Relaxed structures: Zr3Ta2WC6

In Zr3Ta2WC6, one C atom in 18 (next to 2 Ta, 1 W and 3 Zr) was replaced by B or Si. All runs used one cell of 36 atoms, in which the atoms and the lattice relaxed.

Zr3Ta2WC6 (P1), relaxed in r2SCAN:
36
Lattice="-1.4829 3.2225 6.2848 -5.5265 1.6187 -6.2806 -7.0099 -4.8421 0.0122" pbc="T T T"
Ta -8.091 0.035 -5.298
C -5.905 0.004 -4.708
Ta -10.653 -1.608 -4.156
C -8.527 -1.61 -3.66
Zr -6.307 -1.612 -3.147
Zr -6.307 1.616 -3.149
C -10.985 0.004 -2.66
C -3.975 1.618 -2.67
W -8.861 -3.264 -2.003
W -8.861 -0.036 -2.005
C -6.722 -3.229 -1.586
C -6.722 -0.001 -1.589
C -6.721 3.227 -1.591
Zr -4.431 -0.001 -1.059
Zr -11.441 -1.615 -1.049
C -9.224 -1.614 -0.516
C -2.215 0 -0.525
C -9.224 1.614 -0.519
Zr -7.01 -1.613 0.009
Zr 0 0.001 0
Zr -7.01 1.614 0.007
C -4.745 -1.614 0.618
C -11.755 0 0.625
C -4.745 1.614 0.615
Ta -9.574 0.029 0.989
Ta -2.564 1.644 0.98
C -7.389 -3.229 1.582
C -7.388 -0.001 1.579
Ta -5.126 0.002 2.121
Ta -5.126 3.229 2.119
C -10.01 -1.615 2.628
C -3 0 2.618
Zr -7.79 -1.617 3.141
C -5.459 1.613 3.618
W -3.334 1.573 4.273
Zr -5.914 -0.006 5.228

Zr3Ta2WC6 (P1), relaxed in HSE06:
36
Lattice="-1.4773 3.2081 6.2556 -5.5033 1.6114 -6.2508 -6.9814 -4.8207 0.0128" pbc="T T T"
Ta -8.056 0.023 -5.267
C -5.88 0.004 -4.686
Ta -10.613 -1.603 -4.136
C -8.488 -1.603 -3.639
Zr -6.278 -1.605 -3.128
Zr -6.278 1.608 -3.131
C -3.963 1.611 -2.654
C -10.944 0.003 -2.643
W -8.824 -3.236 -2.003
W -8.823 -0.023 -2.005
C -6.691 -3.214 -1.578
C -6.691 0 -1.581
C -6.69 3.213 -1.584
Zr -4.413 0 -1.053
Zr -11.394 -1.607 -1.043
C -9.187 -1.608 -0.512
C -2.206 -0.001 -0.522
C -9.187 1.605 -0.514
Zr -6.984 -1.606 0.006
Zr -0.003 0.001 -0.004
Zr -6.984 1.607 0.004
C -4.729 -1.607 0.613
C -11.709 -0.001 0.621
C -4.728 1.606 0.611
Ta -9.534 0.018 0.992
Ta -2.553 1.625 0.982
C -7.358 -3.215 1.575
C -7.358 -0.002 1.572
Ta -5.11 -0.001 2.112
Ta -5.109 3.212 2.11
C -9.966 -1.608 2.619
C -2.985 -0.001 2.609
Zr -7.755 -1.61 3.13
C -5.44 1.605 3.605
W -3.32 1.579 4.243
Zr -5.89 -0.005 5.205

B substituting for C (next to 2 Ta, 1 W and 3 Zr) in Zr3Ta2WC6 (P1), 1 in 18, relaxed in PBEsol:
36
Lattice="-1.4717 3.211 6.2488 -5.5037 1.6038 -6.2443 -6.9738 -4.8126 0.0019" pbc="T T T"
Ta -8.049 -0.023 -5.241
Ta -10.616 -1.579 -4.167
C -8.48 -1.601 -3.638
Zr -6.263 -1.603 -3.127
Zr -6.294 1.605 -3.134
C -10.933 0.006 -2.647
B -3.956 1.605 -2.64
W -8.819 -3.202 -2.053
W -8.812 0.002 -2.018
C -6.674 -3.208 -1.582
C -6.693 -0.002 -1.58
C -6.695 3.213 -1.579
Zr -11.386 -1.575 -1.026
Zr -4.412 -0.024 -1.028
C -9.177 -1.6 -0.524
C -2.202 0.001 -0.523
C -9.172 1.601 -0.527
Zr -6.983 -1.606 -0.001
Zr -0.002 0.001 0.001
Zr -6.978 1.604 -0.004
C -4.725 -1.603 0.602
C -11.701 0.007 0.606
C -4.728 1.6 0.603
Ta -9.534 -0.013 1.029
Ta -2.549 1.601 0.992
C -7.349 -3.207 1.558
C -7.348 0.002 1.563
C -7.351 3.206 1.559
Ta -5.116 0.003 2.104
Ta -5.113 3.18 2.08
C -9.949 -1.608 2.608
C -2.985 0.002 2.605
Zr -7.732 -1.605 3.122
C -5.433 1.602 3.6
W -3.303 1.646 4.205
Zr -5.865 0.002 5.191

Si substituting for C (next to 2 Ta, 1 W and 3 Zr) in Zr3Ta2WC6 (P1), 1 in 18, relaxed in PBEsol:
36
Lattice="-1.4812 3.2343 6.2931 -5.5395 1.6322 -6.2972 -7.0134 -4.856 0.0076" pbc="T T T"
Zr -5.532 1.625 -6.265
Ta -8.068 -0.019 -5.35
Ta -10.666 -1.442 -4.295
C -8.54 -1.598 -3.679
Zr -6.324 -1.611 -3.161
Zr -6.465 1.626 -3.175
C -10.996 0.03 -2.666
Si -3.987 1.642 -2.69
W -8.715 -3.355 -1.96
W -8.889 0 -1.952
C -6.669 -3.235 -1.579
C -6.748 0 -1.594
C -6.745 3.255 -1.6
Zr -11.475 -1.498 -0.98
Zr -4.465 -0.082 -0.985
C -9.226 -1.618 -0.541
C -2.207 0.001 -0.507
C -9.226 1.611 -0.546
Zr -7.039 -1.605 0
Zr -7.033 1.609 -0.013
C -4.744 -1.594 0.59
C -11.774 0.036 0.634
C -4.753 1.589 0.572
Ta -2.548 1.649 0.97
Ta -9.613 -0.018 1.085
C -7.391 -3.226 1.578
C -7.422 0.008 1.572
C -7.398 3.222 1.566
Ta -5.161 3.078 2.009
Ta -5.12 0.004 2.143
C -10.002 -1.636 2.634
C -3.038 0.014 2.618
Zr -7.757 -1.618 3.142
C -5.464 1.608 3.615
W -3.302 1.74 4.211
Zr -5.894 0.005 5.217

Si substituting for C (next to 2 Ta, 1 W and 3 Zr) in Zr3Ta2WC6 (P1), 1 in 18, relaxed in r2SCAN:
36
Lattice="-1.5076 3.2708 6.3591 -5.5658 1.6606 -6.3514 -7.0495 -4.8968 0.0215" pbc="T T T"
Zr -5.561 1.661 -6.309
Ta -8.094 -0.005 -5.432
Ta -10.689 -1.419 -4.314
C -8.586 -1.605 -3.745
Zr -6.402 -1.621 -3.183
Zr -6.506 1.652 -3.194
C -11.044 0.061 -2.672
Si -3.985 1.686 -2.702
W -8.757 -3.589 -2.026
W -8.975 0.002 -1.856
C -6.715 -3.268 -1.588
C -6.805 0.009 -1.59
C -6.797 3.298 -1.607
Zr -11.559 -1.498 -0.956
Zr -4.494 -0.063 -0.985
C -9.29 -1.613 -0.531
C -2.226 -0.009 -0.483
C -9.289 1.649 -0.542
Zr -7.092 -1.622 0.004
Zr -7.082 1.63 0.013
C -4.768 -1.594 0.608
C -4.79 1.623 0.606
C -11.847 0.065 0.657
Ta -2.584 1.75 1.017
Ta -9.685 0.022 1.1
C -7.437 -3.246 1.604
C -7.493 0.02 1.598
C -7.452 3.27 1.601
Ta -5.229 3.13 2.058
Ta -5.1 0.033 2.192
C -10.046 -1.649 2.64
C -3.056 0.043 2.641
Zr -7.777 -1.624 3.168
C -5.507 1.636 3.656
W -3.299 1.797 4.267
Zr -5.948 0.019 5.268

Si substituting for C (next to 2 Ta, 1 W and 3 Zr) in Zr3Ta2WC6 (P1), 1 in 18, relaxed in HSE06:
36
Lattice="-1.5032 3.2601 6.334 -5.5393 1.6535 -6.323 -7.0169 -4.8766 0.022" pbc="T T T"
Zr -5.537 1.656 -6.28
Ta -8.058 -0.005 -5.4
Ta -10.645 -1.411 -4.296
C -8.551 -1.604 -3.716
Zr -6.379 -1.617 -3.167
Zr -6.477 1.644 -3.176
C -11 0.062 -2.655
Si -3.962 1.68 -2.688
W -8.714 -3.582 -2.01
W -8.936 -0.002 -1.847
C -6.768 0.009 -1.583
C -6.77 3.29 -1.6
Zr -11.507 -1.489 -0.95
Zr -4.476 -0.061 -0.979
C -9.246 -1.615 -0.535
C -2.218 -0.011 -0.47
C -9.244 1.661 -0.549
Zr -7.06 -1.615 0.001
Zr -7.053 1.625 0.013
C -4.751 -1.585 0.604
C -4.772 1.617 0.6
C -11.795 0.063 0.656
Ta -2.571 1.744 1.009
Ta -9.631 0.025 1.069
C -7.4 -3.232 1.6
C -7.463 0.022 1.591
C -7.417 3.258 1.602
Ta -5.211 3.122 2.044
Ta -5.075 0.035 2.187
C -9.998 -1.639 2.633
C -3.041 0.037 2.636
Zr -7.738 -1.613 3.153
C -5.48 1.636 3.646
W -3.285 1.805 4.274
C -8.183 0.002 4.753
Zr -5.922 0.019 5.25
